Crystal record: In4Ga3N6Sb (R3m)

In4Ga3N6Sb was derived from In4Ga3As6Sb (R3m; itself made from InAs by substitution) by replacing As by N.

Method
Structure relaxed by r2SCAN in our DFT code. Relaxed separately: PBEsol (our DFT code) and the machine-learned potential SevenNet-l3i5.

Computing times, on virtual CPUs of a shared AMD EPYC server
Method | k-points | One run
r2SCAN (our DFT code) | 10×10×10 | 3.6 min on 2 CPUs
r2SCAN (VASP) | 10×10×10 | not given
PBEsol (our DFT code) | 10×10×10 | 3.9 min on 2 CPUs
r2SCAN+SOC (our DFT code) | 10×10×10 | 2.7 min on 8 CPUs
HISS+SOC (our DFT code) | 6×6×6 | 6.3 min on 16 CPUs
HSE06 (our DFT code) | 10×10×10 | 2.4 min on 16 CPUs
SevenNet-l3i5 | n/a | under 1 s on 1 CPU
One run is the wall time to compute the 14-atom cell from scratch, at fixed geometry with those k-points, plus any analysis of its bands, orbitals and charges, which differs between methods.

An atom moved by 1.2 Å as the cell relaxed, so its bonds may not be those that it was built with. A machine-learned potential finds that this structure, once disturbed, distorts and gains at least 11 meV per atom. The density of states is a broadened average over interpolated bands, and can be 20% or more from the value at the Fermi level itself.

Structure
The crystal is trigonal (R3m). Its primitive cell in extended XYZ format, in Å:
14
Lattice="1.6959 2.9374 0 -1.6959 2.9374 0 0 -1.9583 22.9241" pbc="T T T"
Ga 0 0 13.401
Ga 0 1.958 7.462
Ga 0 0 1.932
N 0 0 0.016
N 0 0 19.985
N 0 1.958 17.018
N 0 3.917 14.021
N 0 1.958 5.512
N 0 3.917 2.525
In 0 0 22.125
In 0 1.958 19.16
In 0 3.917 16.192
In 0 3.917 4.691
Sb 0 0 10.7

Properties
Formation energy (eV/atom): r2SCAN gives −0.075, PBEsol gives −0.019, SevenNet-l3i5 gives 0.018
Volume per atom (Å³): r2SCAN gives 16.31, PBEsol gives 15.89, SevenNet-l3i5 gives 16.24
Bulk modulus (GPa): SevenNet-l3i5 gives 101
Density of states within 0.4 eV of E_F (states/eV per atom): r2SCAN gives 0.09, PBEsol gives 0.12

It has no band gap in r2SCAN, and the states at the Fermi level are mainly Sb p and Ga p. It has none in HSE06 either. The tight-binding model GFN1-xTB has no result, as it failed a test of convergence.

Stability
At 0 K, SevenNet-l3i5 finds it unstable, with imaginary vibration in a supercell of 56 atoms (down to 32i cm⁻¹).